Relaxed structures: CoB

Films of CoB with (001) faces were cut to different thicknesses. Each has the bulk's composition, and bare surfaces. The in-plane lattice was held at the bulk's, and all atoms relaxed.

The (001) surface of CoB (Pnma), 3.9 Å film, relaxed in LDA (GPAW):
8
Lattice="5.0424 0 0 0 3.0317 0 0 0 15.9187" pbc="T T F"
B 0.331 0.758 6.645
Co 1.587 2.274 6.746
B 4.688 2.274 7.104
Co 3.478 0.758 7.367
Co 0.957 0.758 8.552
B 2.167 2.274 8.814
Co 4.108 2.274 9.173
B 2.853 0.758 9.274

The (001) surface of CoB (Pnma), 5.8 Å film, relaxed in LDA (GPAW):
12
Lattice="5.0424 0 0 0 3.0317 0 0 0 17.8468" pbc="T T F"
B 0.154 0.758 6.663
Co 1.425 2.274 6.659
B 4.591 2.274 7.182
Co 3.332 0.758 7.435
Co 0.955 0.758 8.533
B 2.261 2.274 8.452
Co 4.088 2.274 9.314
B 2.781 0.758 9.395
Co 1.711 2.274 10.412
B 0.451 0.758 10.665
Co 3.618 0.758 11.187
B 4.889 2.274 11.184

The (001) surface of CoB (Pnma), 7.7 Å film, relaxed in LDA (GPAW):
16
Lattice="5.0424 0 0 0 3.0317 0 0 0 19.7748" pbc="T T F"
B 0.212 0.758 6.631
Co 1.5 2.274 6.643
B 4.681 2.274 7.215
Co 3.401 0.758 7.451
Co 1.019 0.758 8.484
B 2.362 2.274 8.46
B 2.798 0.758 9.414
Co 4.196 2.274 9.37
B 0.277 0.758 10.361
Co 1.675 2.274 10.405
Co 3.54 0.758 11.291
B 4.883 2.274 11.315
Co 0.88 0.758 12.324
B 2.16 2.274 12.559
B 2.734 0.758 13.144
Co 4.021 2.274 13.131
